YAlGa2N4 (Pm)

YAlGa2N4 was built from InGaN2 (Pmn21; itself made from GaN by substitution) by replacing 50% of the In by Al in an ordered pattern, then replacing In by Y.

The geometry is from PBE (420 eV cutoff) under symmetry constraints. Single-point runs followed with the hybrid HSE06+D3(BJ)-ATM. Values from the machine-learned potential PET-OMat-S+D3(BJ) follow a separate relaxation.

Computing times, on virtual CPUs of a shared Intel Xeon (Granite Rapids) server
Method | k-points | One run
PBE | 5×8×5 | 67 s on 1 CPU
r2SCAN+D3(BJ) | 5×8×5 | 52 s on 1 CPU
HSE06+D3(BJ)-ATM | 3×5×3 | 3.7 min on 1 CPU
PET-OMat-S+D3(BJ) | n/a | under 1 s on 1 CPU
One run is the wall time to compute the 8-atom cell from scratch, at fixed geometry with those k-points, plus any analysis of its bands, orbitals and charges, which differs between methods.

The HSE06+D3(BJ)-ATM k-mesh misses a band edge, which was reached by a step of 0.12 eV along the PBE bands.

Band gap (eV): PBE gives 1.64, HSE06+D3(BJ)-ATM gives 2.87
Formation energy (eV/atom): PBE gives −0.810, PET-OMat-S+D3(BJ) gives −0.987
Volume per atom (Å³): PBE gives 13.00, PET-OMat-S+D3(BJ) gives 12.71
Mean static permittivity: PBE gives 11.9
Bulk modulus (GPa): PBE gives 148, PET-OMat-S+D3(BJ) gives 152

In PBE the gap is indirect; the valence edge is mainly N p; the conduction edge is mainly N s and Ga s.

At 0 K, PBE finds no imaginary vibration at the zone centre.

The crystal is monoclinic (Pm). Its primitive cell in JSON:
{"lattice_angstrom": [[0.0, 0.0497, 5.3492], [-3.3364, 0.0, 0.0], [0.0, -5.8283, -0.0529]], "species": ["N", "N", "N", "N", "Ga", "Ga", "Al", "Y"], "fractional": [[0.353, 0.5, 0.3872], [0.9239, 0.0, 0.5745], [0.3655, 0.0, 0.9452], [0.869, 0.5, 0.0886], [0.9987, 0.0, 0.9261], [0.4924, 0.5, 0.0872], [0.0053, 0.5, 0.407], [0.4923, 0.0, 0.5843]]}